Relaxed structures: RuRhAl2

Films of RuRhAl2 with (110) faces were cut to different thicknesses. Each has the bulk's composition, and bare surfaces. The in-plane lattice was held at the bulk's, and all atoms relaxed.

The (110) surface of RuRhAl2 (P4/mmm), 4.2 Å film, relaxed in PBE (Quantum ESPRESSO):
16
Lattice="12.014 0 0 0 4.2449 0 0 0 15.1218" pbc="T T F"
Rh 1.5 0 6.544
Ru 4.521 0 6.517
Ru 7.493 0 6.517
Rh 10.514 0 6.544
Al 0 2.122 6.507
Al 3.012 2.122 6.512
Al 6.007 2.122 6.52
Al 9.002 2.122 6.512
Al 0 0 8.615
Al 3.012 0 8.61
Al 6.007 0 8.602
Al 9.002 0 8.61
Rh 1.5 2.122 8.578
Ru 4.521 2.122 8.605
Ru 7.493 2.122 8.605
Rh 10.514 2.122 8.578

The (110) surface of RuRhAl2 (P4/mmm), 6.4 Å film, relaxed in PBE (Quantum ESPRESSO):
24
Lattice="12.014 0 0 0 4.2449 0 0 0 17.2437" pbc="T T F"
Ru 4.518 0 6.52
Ru 7.496 0 6.52
Al 0 2.122 6.483
Al 3.034 2.122 6.494
Al 6.007 2.122 6.53
Al 8.98 2.122 6.494
Rh 1.499 0 6.592
Rh 10.515 0 6.592
Al 0 0 8.622
Al 3.048 0 8.622
Al 6.007 0 8.622
Al 8.966 0 8.622
Rh 1.494 2.122 8.622
Ru 4.496 2.122 8.622
Ru 7.518 2.122 8.622
Rh 10.52 2.122 8.622
Rh 1.499 0 10.652
Ru 4.518 0 10.723
Ru 7.496 0 10.723
Rh 10.515 0 10.652
Al 6.007 2.122 10.714
Al 0 2.122 10.761
Al 3.034 2.122 10.75
Al 8.98 2.122 10.75

The (110) surface of RuRhAl2 (P4/mmm), 8.5 Å film, relaxed in PBE (Quantum ESPRESSO):
32
Lattice="12.014 0 0 0 4.2449 0 0 0 19.3655" pbc="T T F"
Ru 4.525 0 6.503
Ru 7.489 0 6.503
Al 0 2.122 6.49
Al 3.027 2.122 6.49
Al 6.007 2.122 6.527
Al 8.987 2.122 6.49
Rh 1.502 0 6.59
Rh 10.512 0 6.59
Al 0 0 8.609
Al 3.055 0 8.602
Al 6.007 0 8.62
Al 8.958 0 8.602
Ru 4.493 2.122 8.64
Ru 7.521 2.122 8.64
Rh 1.493 2.122 8.658
Rh 10.521 2.122 8.658
Rh 1.493 0 10.708
Ru 4.493 0 10.726
Ru 7.521 0 10.726
Rh 10.521 0 10.708
Al 6.007 2.122 10.746
Al 0 2.122 10.757
Al 3.055 2.122 10.763
Al 8.958 2.122 10.763
Al 6.007 0 12.838
Rh 1.502 2.122 12.775
Rh 10.512 2.122 12.775
Al 0 0 12.875
Al 3.027 0 12.875
Al 8.987 0 12.875
Ru 4.525 2.122 12.862
Ru 7.489 2.122 12.862

The (110) surface of RuRhAl2 (P4/mmm), 10.6 Å film, relaxed in PBE (Quantum ESPRESSO):
40
Lattice="12.014 0 0 0 4.2449 0 0 0 21.4873" pbc="T T F"
Ru 4.516 0 6.507
Ru 7.498 0 6.507
Al 0 2.122 6.493
Al 3.034 2.122 6.488
Al 6.007 2.122 6.507
Al 8.98 2.122 6.488
Rh 1.503 0 6.599
Rh 10.511 0 6.599
Al 0 0 8.618
Al 3.056 0 8.61
Al 6.007 0 8.616
Al 8.958 0 8.61
Ru 4.502 2.122 8.629
Ru 7.512 2.122 8.629
Rh 1.493 2.122 8.66
Rh 10.521 2.122 8.66
Rh 1.492 0 10.744
Ru 4.493 0 10.744
Ru 7.521 0 10.744
Rh 10.522 0 10.744
Al 0 2.122 10.744
Al 3.064 2.122 10.744
Al 6.007 2.122 10.744
Al 8.95 2.122 10.744
Rh 1.493 2.122 12.827
Rh 10.521 2.122 12.827
Al 0 0 12.869
Al 3.056 0 12.877
Al 6.007 0 12.872
Al 8.958 0 12.877
Ru 4.502 2.122 12.858
Ru 7.512 2.122 12.858
Rh 1.503 0 14.889
Rh 10.511 0 14.889
Ru 4.516 0 14.981
Ru 7.498 0 14.981
Al 0 2.122 14.994
Al 3.034 2.122 15
Al 6.007 2.122 14.981
Al 8.98 2.122 15
